Relaxed structures: VO2

A uniaxial stress strained VO2 along [100]. Positive strain is tensile. The atoms and the rest of the lattice relaxed, so that the only stress is the imposed one.

VO2 (C2/m), -1% uniaxial strain along [100], spin-polarized, relaxed in PBEsol (VASP):
{"group": "C2/m", "cell": {"a": 11.759, "b": 3.716, "c": 6.329, "beta": 106.79}, "sites": [["O", "4i", 0.0594, 0.5, 0.3663], ["O", "4i", 0.1318, 0, 0.7008], ["O", "4i", 0.1398, 0.5, 0.0056], ["O", "4i", 0.2335, 0, 0.3442], ["V", "4i", 0.1009, 0.5, 0.7046], ["V", "4i", 0.1997, 0.5, 0.2843]]}

VO2 (C2/m), -2% uniaxial strain along [100], spin-polarized, relaxed in PBEsol (VASP):
{"group": "C2/m", "cell": {"a": 11.641, "b": 3.726, "c": 6.348, "beta": 106.58}, "sites": [["O", "4i", 0.0603, 0.5, 0.3693], ["O", "4i", 0.1308, 0, 0.7019], ["O", "4i", 0.1393, 0.5, 0.0055], ["O", "4i", 0.2324, 0, 0.3427], ["V", "4i", 0.1017, 0.5, 0.7052], ["V", "4i", 0.1996, 0.5, 0.2825]]}

VO2 (C2/m), -3% uniaxial strain along [100], spin-polarized, relaxed in PBEsol (VASP):
{"group": "C2/m", "cell": {"a": 11.522, "b": 3.736, "c": 6.378, "beta": 106.37}, "sites": [["O", "4i", 0.0613, 0.5, 0.373], ["O", "4i", 0.1303, 0, 0.7028], ["O", "4i", 0.1384, 0.5, 0.005], ["O", "4i", 0.2314, 0, 0.3402], ["V", "4i", 0.1026, 0.5, 0.7061], ["V", "4i", 0.1991, 0.5, 0.28]]}

VO2 (C2/m), -3% uniaxial strain along [100], other dimensions held, spin-polarized, relaxed in PBEsol (VASP):
{"group": "C2/m", "cell": {"a": 11.522, "b": 3.703, "c": 6.303, "beta": 106.52}, "sites": [["O", "4i", 0.0609, 0.5, 0.3697], ["O", "4i", 0.1288, 0, 0.7013], ["O", "4i", 0.1391, 0.5, 0.0053], ["O", "4i", 0.2315, 0, 0.3428], ["V", "4i", 0.1018, 0.5, 0.7052], ["V", "4i", 0.2003, 0.5, 0.2832]]}
